Relaxed structures: RuIrO4

One point defect at a time was put into RuIrO4: O vacancy (next to 1 Ir and 2 Ru); Ir vacancy; Ru-on-Ir antisite. The perfect cell has 24 atoms. Its lattice was held, and the atoms relaxed.

A neutral O vacancy (next to 1 Ir and 2 Ru) in RuIrO4 (P-421m), 24-atom cell, relaxed in r2SCAN (VASP):
23
Lattice="4.4922 4.4922 0 4.4922 -4.4922 0 4.4922 0 -6.296" pbc="T T T"
Ru 6.74 -0.002 -5.575
O 8.148 -3.147 -5.532
O 5.352 -1.354 -5.538
O 9.885 -1.41 -5.532
Ru 11.232 -0.002 -5.495
O 8.093 1.386 -5.538
O 7.594 -0.855 -3.953
O 5.876 0.863 -3.967
O 7.602 3.629 -3.97
Ir 8.981 -2.243 -3.941
O 10.367 0.863 -3.916
Ir 8.975 2.256 -3.947
O 5.37 -1.407 -2.351
Ir 6.735 0.004 -2.367
O 8.145 1.368 -2.351
Ir 2.209 0.037 -2.261
O 3.6 1.406 -2.324
O 5.333 3.139 -2.324
Ru 4.556 -2.31 -0.795
O 3.107 -0.861 -0.757
O 7.601 -0.863 -0.776
O 5.866 0.872 -0.777
Ru 4.484 2.255 -0.788

A neutral O vacancy (next to 1 Ir and 2 Ru) in RuIrO4 (P-421m), 24-atom cell, relaxed in PBEsol (VASP):
23
Lattice="4.4748 4.4748 0 4.4748 -4.4748 0 4.4748 0 -6.265" pbc="T T T"
Ru 6.707 0.005 -5.557
O 8.122 -3.137 -5.507
O 9.849 -1.41 -5.507
O 5.324 -1.346 -5.512
Ru 11.186 0.001 -5.469
O 8.058 1.389 -5.512
Ir 8.944 -2.232 -3.922
O 7.561 -0.848 -3.938
O 5.852 0.86 -3.949
O 10.327 0.86 -3.899
Ir 8.94 2.247 -3.926
O 7.567 3.62 -3.944
Ir 6.707 0.005 -2.356
O 5.355 -1.41 -2.335
O 3.585 1.405 -2.312
O 8.123 1.357 -2.335
O 5.308 3.128 -2.312
Ir 2.204 0.033 -2.249
Ru 4.558 -2.321 -0.786
O 3.095 -0.858 -0.756
O 7.566 -0.854 -0.771
O 5.845 0.868 -0.772
Ru 4.463 2.249 -0.782

A neutral Ir vacancy in RuIrO4 (P-421m), 24-atom cell, relaxed in r2SCAN (VASP):
23
Lattice="4.4922 4.4922 0 4.4922 -4.4922 0 4.4922 0 -6.296" pbc="T T T"
O 8.121 -3.11 -5.571
O 9.848 -1.382 -5.571
Ru 11.231 0 -5.573
O 5.367 -1.371 -5.471
O 8.109 1.371 -5.471
Ru 6.738 0 -5.432
O 7.666 -0.928 -4.11
O 5.811 0.928 -4.11
Ir 8.984 -2.246 -3.979
O 10.373 0.858 -3.955
O 7.596 3.635 -3.955
Ir 8.984 2.246 -3.885
Ir 2.246 0 -2.36
O 3.637 1.391 -2.364
O 5.348 3.102 -2.364
O 5.324 -1.415 -2.343
O 8.153 1.415 -2.343
Ru 4.492 -2.246 -0.868
O 5.878 -3.632 -0.771
O 3.106 -0.86 -0.771
Ru 4.492 2.246 -0.77
O 7.7 -0.962 -0.579
O 5.777 0.962 -0.579

A neutral Ir vacancy in RuIrO4 (P-421m), 24-atom cell, relaxed in PBEsol (VASP):
23
Lattice="4.4748 4.4748 0 4.4748 -4.4748 0 4.4748 0 -6.265" pbc="T T T"
O 8.09 -3.097 -5.543
O 9.809 -1.378 -5.543
Ru 11.187 0 -5.544
O 5.345 -1.367 -5.447
Ru 6.712 0 -5.413
O 8.079 1.367 -5.447
O 7.633 -0.921 -4.087
O 5.791 0.921 -4.087
Ir 8.95 -2.237 -3.958
O 10.335 0.852 -3.937
Ir 8.95 2.237 -3.872
O 7.564 3.623 -3.937
O 3.623 1.386 -2.351
O 5.326 3.089 -2.351
O 5.299 -1.413 -2.331
Ir 2.237 0 -2.349
O 8.125 1.413 -2.331
Ru 4.475 -2.237 -0.855
O 5.858 -3.621 -0.768
O 3.091 -0.854 -0.768
Ru 4.475 2.237 -0.763
O 7.666 -0.953 -0.576
O 5.759 0.953 -0.576
